Orthorhombic Sr2C3 from first principles

This crystal was modelled from Mg2C3 (Pnnm) by replacing Mg by Sr.

Method
The geometry is from r2SCAN (our DFT code, 500 eV cutoff) under symmetry constraints. Single-point runs followed with the hybrid HSE06 (our DFT code). Values from PBEsol (our DFT code) follow a separate relaxation.

Computing times, on virtual CPUs of a shared AMD EPYC server
Method | k-points | One run
r2SCAN (our DFT code) | 5×4×7 | 47 s on 1 CPU
PBEsol (our DFT code) | 5×4×7 | 25 s on 1 CPU
GLLB-SC (GPAW) | 5×4×7 | not given
HSE06 (our DFT code) | 3×2×4 | 37 s on 1 CPU
DD-RSH-CAM+SOC (our DFT code) | 3×2×4 | 3.8 min on 2 CPUs
One run is the wall time to compute the 10-atom cell from scratch, at fixed geometry with those k-points, plus any analysis of its bands, orbitals and charges, which differs between methods. One run of DD-RSH-CAM+SOC (our DFT code) leaves out the run for its permittivity.

A machine-learned potential finds that this structure, once disturbed, distorts and gains at least 6 meV per atom. The formation energy's elemental references include diamond-cubic C.

Structure
The crystal is orthorhombic (Pnnm). Its primitive cell in POSCAR format:
Sr2C3
1.0
5.8591 0 0
0 7.2251 0
0 0 4.7577
C Sr
6 4
Direct
0 0 0
0.5 0.5 0.5
0.1911 0.8997 0
0.8089 0.1003 0
0.6911 0.6003 0.5
0.3089 0.3997 0.5
0.3887 0.2369 0
0.6113 0.7631 0
0.8887 0.2631 0.5
0.1113 0.7369 0.5

Properties
Band gap (eV): r2SCAN gives 1.67, HSE06 gives 2.07, PBEsol gives 1.40
Formation energy (eV/atom): r2SCAN gives −0.232, PBEsol gives −0.042
Volume per atom (Å³): r2SCAN gives 20.14, PBEsol gives 19.54
Mean static permittivity: r2SCAN gives 10.8, PBEsol gives 11.4
Harmonic-mean hole mass (m_e): r2SCAN gives 1.49
Long-wavelength refractive index: r2SCAN gives 2.38, PBEsol gives 2.51

In r2SCAN the gap is indirect; the valence edge is mainly C p; the conduction edge is mainly Sr d, C p and Sr s. GLLB-SC in the program GPAW disagrees on the band gap, giving 2.96 eV. The machine-learned potential MACE-MPA-0+D3(BJ) has no result, as it relaxes the crystal to another structure.

Stability
At 0 K, r2SCAN finds no imaginary vibration at the zone centre, though PBEsol finds almost no stiffness against one strain.